Relaxed structures: GdCuCd

In GdCuCd, one Cu atom in 9 (6-fold site) was replaced by Zn or Pt. All runs used one cell of 27 atoms, in which the atoms and the lattice relaxed.

GdCuCd (P31m), spin-polarized, relaxed in PBEsol:
{"group": "P31m", "cell": {"a": 7.345, "c": 3.932}, "sites": [["Cd", "3c", 0, 0.7515, 0.5], ["Cu", "1a", 0, 0, 0.0002], ["Cu", "2b", "1/3", "2/3", 0.5], ["Gd", "3c", 0, 0.4121, 0.9999]]}

GdCuCd (P31m), spin-polarized, relaxed in r2SCAN:
{"group": "P31m", "cell": {"a": 7.445, "c": 3.964}, "sites": [["Cd", "3c", 0, 0.2491, 0.4998], ["Cu", "1a", 0, 0, 0.9994], ["Cu", "2b", "1/3", "2/3", 0.5003], ["Gd", "3c", 0, 0.5902, 0.0002]]}

Zn substituting for Cu (6-fold site) in GdCuCd (P31m), 1 in 9, spin-polarized, relaxed in PBEsol:
{"group": "R3m", "cell": {"a": 12.725, "c": 11.867}, "sites": [["Cd", "9b", 0.0827, 0.1653, 0.499], ["Cd", "9b", 0.0832, 0.1664, 0.8316], ["Cd", "9b", 0.0837, 0.1674, 0.1696], ["Cu", "3a", 0, 0, 0.3334], ["Cu", "3a", 0, 0, 0.6657], ["Cu", "18c", 0.0001, 0.3333, 0.5], ["Gd", "9b", 0.1943, 0.3886, 0.6664], ["Gd", "9b", 0.1955, 0.3911, 0], ["Gd", "9b", 0.1964, 0.3929, 0.3334], ["Zn", "3a", 0, 0, 0.0011]]}

Zn substituting for Cu (6-fold site) in GdCuCd (P31m), 1 in 9, spin-polarized, relaxed in r2SCAN:
{"group": "R3m", "cell": {"a": 12.933, "c": 11.888}, "sites": [["Cd", "9b", 0.083, 0.166, 0.499], ["Cd", "9b", 0.0837, 0.1675, 0.8319], ["Cd", "9b", 0.0843, 0.1686, 0.1692], ["Cu", "3a", 0, 0, 0.333], ["Cu", "3a", 0, 0, 0.6662], ["Cu", "18c", 0.0001, 0.3331, 0.4999], ["Gd", "9b", 0.195, 0.39, 0.6666], ["Gd", "9b", 0.1965, 0.393, 0.9998], ["Gd", "9b", 0.197, 0.3941, 0.3335], ["Zn", "3a", 0, 0, 0.0012]]}

Pt substituting for Cu (6-fold site) in GdCuCd (P31m), 1 in 9, spin-polarized, relaxed in PBEsol:
{"group": "R3m", "cell": {"a": 12.748, "c": 11.846}, "sites": [["Cd", "9b", 0.083, 0.166, 0.1744], ["Cd", "9b", 0.0845, 0.1689, 0.5016], ["Cd", "9b", 0.085, 0.1701, 0.8239], ["Cu", "3a", 0, 0, 0.3399], ["Cu", "3a", 0, 0, 0.6629], ["Cu", "18c", 0.0012, 0.3337, 0.8334], ["Gd", "9b", 0.1951, 0.3903, 0.0021], ["Gd", "9b", 0.1957, 0.3914, 0.3325], ["Gd", "9b", 0.2003, 0.4007, 0.6654], ["Pt", "3a", 0, 0, 0.9973]]}

Pt substituting for Cu (6-fold site) in GdCuCd (P31m), 1 in 9, spin-polarized, relaxed in r2SCAN:
{"group": "R3m", "cell": {"a": 12.886, "c": 12.01}, "sites": [["Cd", "9b", 0.0831, 0.1661, 0.1739], ["Cd", "9b", 0.0844, 0.1688, 0.5017], ["Cd", "9b", 0.0851, 0.1703, 0.8244], ["Cu", "3a", 0, 0, 0.3394], ["Cu", "3a", 0, 0, 0.6637], ["Cu", "18c", 0.0011, 0.3334, 0.8333], ["Gd", "9b", 0.1958, 0.3916, 0.0025], ["Gd", "9b", 0.1962, 0.3923, 0.3319], ["Gd", "9b", 0.2014, 0.4028, 0.6654], ["Pt", "3a", 0, 0, 0.9974]]}
